Pb3S2Te (I4/mmm)

The starting structure is that of PbS (Fm-3m), with 1/3 of the S replaced by Te in one ordered arrangement.

We optimised the atoms and lattice with plane-wave LDA in Quantum ESPRESSO, keeping the symmetry. We then ran the hybrid HSEsol (our DFT code) on the result. For comparison we relaxed it with the machine-learned potential PET-OMat-S and r2SCAN+rVV10 (our DFT code).

Computing times, on virtual CPUs of a shared Intel Xeon (Granite Rapids) server
Method | k-points | One run
LDA (Quantum ESPRESSO) | 6×6×6 | not given
r2SCAN+rVV10 (our DFT code) | 6×6×6 | 26 s on 1 CPU
HSEsol (our DFT code) | 4×4×4 | 2.7 min on 1 CPU
PET-OMat-S | n/a | under 1 s on 1 CPU
One run is the wall time to compute the 6-atom cell from scratch, at fixed geometry with those k-points, plus any analysis of its bands, orbitals and charges, which differs between methods.

A machine-learned potential finds that this structure, once disturbed, distorts and gains at least 11 meV per atom. Spin-orbit coupling is left out of the properties listed below, though the crystal holds Pb and Te. The formation energy's elemental references include the S8 molecule.

data_Pb3S2Te
_symmetry_space_group_name_H-M 'I4/mmm'
_symmetry_Int_Tables_number 139
_cell_length_a 4.282
_cell_length_b 4.282
_cell_length_c 18.019
_cell_angle_alpha 90
_cell_angle_beta 90
_cell_angle_gamma 90
loop_
_atom_site_label
_atom_site_fract_x
_atom_site_fract_y
_atom_site_fract_z
S1 0 0 0.166
Te1 0 0 0.5
Pb1 0 0 0
Pb2 0 0 0.3253

Property | Method and value
Band gap (eV) | LDA gives 0.00, HSEsol gives 0.33, r2SCAN+rVV10 gives 0.40
Formation energy (eV/atom) | LDA gives −0.474, PET-OMat-S gives −0.453, r2SCAN+rVV10 gives −0.591
Volume per atom (Å³) | LDA gives 27.53, PET-OMat-S gives 30.08, r2SCAN+rVV10 gives 29.07
Harmonic-mean electron mass (m_e) | r2SCAN+rVV10 gives 0.179
Harmonic-mean hole mass (m_e) | r2SCAN+rVV10 gives 0.15

It has no band gap in LDA.

At 0 K, PET-OMat-S finds it unstable, with imaginary vibration at the zone centre (down to 62i cm⁻¹).